Relaxed structures: Mg2LaNi9

In Mg2LaNi9, every La atom was replaced by Nd or Gd. Each began in the structure of Mg2LaNi9, and the atoms and the lattice relaxed within its symmetry.

Mg2LaNi9 (R-3m), spin-polarized, relaxed in PBEsol (VASP):
{"group": "R-3m", "cell": {"a": 4.832, "c": 23.452}, "sites": [["La", "3a", 0, 0, 0], ["Mg", "6c", 0, 0, 0.1448], ["Ni", "3b", 0, 0, 0.5], ["Ni", "6c", 0, 0, 0.3334], ["Ni", "18h", 0.0023, 0.5012, 0.9145]]}
